Relaxed structures: PdPtZn10

In PdPtZn10, every Pt atom was replaced by Co, Ni or Au. Each began in the structure of PdPtZn10, and the atoms and the lattice relaxed within its symmetry.

PdPtZn10 (C2/m), relaxed in HISS (our DFT code):
{"group": "C2/m", "cell": {"a": 7.774, "b": 7.457, "c": 6.19, "beta": 108.19}, "sites": [["Pd", "2b", 0, 0.5, 0], ["Pt", "2a", 0, 0, 0], ["Zn", "4e", 0.25, 0.25, 0], ["Zn", "4i", 0.167, 0, 0.672], ["Zn", "4i", 0.1678, 0.5, 0.6691], ["Zn", "8j", 0.0839, 0.2496, 0.3355]]}

PdPtZn10 (C2/m), relaxed in LDA (SIESTA):
{"group": "C2/m", "cell": {"a": 7.503, "b": 7.342, "c": 5.981, "beta": 108.46}, "sites": [["Pd", "2b", 0, 0.5, 0], ["Pt", "2a", 0, 0, 0], ["Zn", "4e", 0.25, 0.25, 0], ["Zn", "4i", 0.1657, 0.5, 0.6642], ["Zn", "4i", 0.1665, 0, 0.6653], ["Zn", "8j", 0.0849, 0.2503, 0.3398]]}

CoPdZn10 (C2/m), relaxed in PBEsol (our DFT code):
{"group": "C2/m", "cell": {"a": 7.511, "b": 7.45, "c": 5.989, "beta": 108.28}, "sites": [["Co", "2a", 0, 0, 0], ["Pd", "2b", 0, 0.5, 0], ["Zn", "4e", 0.25, 0.25, 0], ["Zn", "4i", 0.1632, 0, 0.6778], ["Zn", "4i", 0.172, 0.5, 0.6674], ["Zn", "8j", 0.0825, 0.245, 0.3293]]}

CoPdZn10 (C2/m), relaxed in HISS (our DFT code):
{"group": "C2/m", "cell": {"a": 7.56, "b": 7.574, "c": 6.064, "beta": 108.25}, "sites": [["Co", "2a", 0, 0, 0], ["Pd", "2b", 0, 0.5, 0], ["Zn", "4e", 0.25, 0.25, 0], ["Zn", "4i", 0.1626, 0, 0.6807], ["Zn", "4i", 0.1736, 0.5, 0.6691], ["Zn", "8j", 0.0816, 0.2451, 0.326]]}

CoPdZn10 (C2/m), relaxed in LDA (SIESTA):
{"group": "C2/m", "cell": {"a": 7.396, "b": 7.32, "c": 5.839, "beta": 108.45}, "sites": [["Co", "2a", 0, 0, 0], ["Pd", "2b", 0, 0.5, 0], ["Zn", "4e", 0.25, 0.25, 0], ["Zn", "4i", 0.1631, 0, 0.6743], ["Zn", "4i", 0.1708, 0.5, 0.6636], ["Zn", "8j", 0.083, 0.2452, 0.3315]]}

NiPdZn10 (C2/m), relaxed in PBEsol (our DFT code):
{"group": "C2/m", "cell": {"a": 7.599, "b": 7.354, "c": 6.021, "beta": 108.44}, "sites": [["Ni", "2a", 0, 0, 0], ["Pd", "2b", 0, 0.5, 0], ["Zn", "4e", 0.25, 0.25, 0], ["Zn", "4i", 0.1647, 0, 0.6742], ["Zn", "4i", 0.17, 0.5, 0.6687], ["Zn", "8j", 0.0829, 0.2455, 0.3304]]}

NiPdZn10 (C2/m), relaxed in HISS (our DFT code):
{"group": "C2/m", "cell": {"a": 7.707, "b": 7.43, "c": 6.09, "beta": 108.47}, "sites": [["Ni", "2a", 0, 0, 0], ["Pd", "2b", 0, 0.5, 0], ["Zn", "4e", 0.25, 0.25, 0], ["Zn", "4i", 0.1652, 0, 0.6741], ["Zn", "4i", 0.1697, 0.5, 0.6692], ["Zn", "8j", 0.0822, 0.2454, 0.3283]]}

NiPdZn10 (C2/m), relaxed in LDA (SIESTA):
{"group": "C2/m", "cell": {"a": 7.388, "b": 7.319, "c": 5.86, "beta": 108.53}, "sites": [["Ni", "2a", 0, 0, 0], ["Pd", "2b", 0, 0.5, 0], ["Zn", "4e", 0.25, 0.25, 0], ["Zn", "4i", 0.1636, 0, 0.6722], ["Zn", "4i", 0.17, 0.5, 0.6654], ["Zn", "8j", 0.0834, 0.246, 0.3328]]}

PdAuZn10 (C2/m), relaxed in PBEsol (our DFT code):
{"group": "C2/m", "cell": {"a": 7.735, "b": 7.317, "c": 6.243, "beta": 107.89}, "sites": [["Au", "2a", 0, 0, 0], ["Pd", "2b", 0, 0.5, 0], ["Zn", "4e", 0.25, 0.25, 0], ["Zn", "4i", 0.1645, 0.5, 0.6713], ["Zn", "4i", 0.1703, 0, 0.6644], ["Zn", "8j", 0.0853, 0.2527, 0.342]]}

PdAuZn10 (C2/m), relaxed in HISS (our DFT code):
{"group": "C2/m", "cell": {"a": 7.844, "b": 7.376, "c": 6.333, "beta": 107.95}, "sites": [["Au", "2a", 0, 0, 0], ["Pd", "2b", 0, 0.5, 0], ["Zn", "4e", 0.25, 0.25, 0], ["Zn", "4i", 0.1648, 0.5, 0.6719], ["Zn", "4i", 0.1703, 0, 0.6657], ["Zn", "8j", 0.085, 0.2528, 0.3408]]}

PdAuZn10 (C2/m), relaxed in HSE06 (our DFT code):
{"group": "C2/m", "cell": {"a": 7.879, "b": 7.417, "c": 6.363, "beta": 107.92}, "sites": [["Au", "2a", 0, 0, 0], ["Pd", "2b", 0, 0.5, 0], ["Zn", "4e", 0.25, 0.25, 0], ["Zn", "4i", 0.1648, 0.5, 0.6727], ["Zn", "4i", 0.1706, 0, 0.666], ["Zn", "8j", 0.0849, 0.2528, 0.3403]]}

PdAuZn10 (C2/m), relaxed in LDA (SIESTA):
{"group": "C2/m", "cell": {"a": 7.482, "b": 7.401, "c": 6.035, "beta": 108.07}, "sites": [["Au", "2a", 0, 0, 0], ["Pd", "2b", 0, 0.5, 0], ["Zn", "4e", 0.25, 0.25, 0], ["Zn", "4i", 0.1632, 0.5, 0.6661], ["Zn", "4i", 0.1681, 0, 0.6598], ["Zn", "8j", 0.0857, 0.253, 0.3428]]}
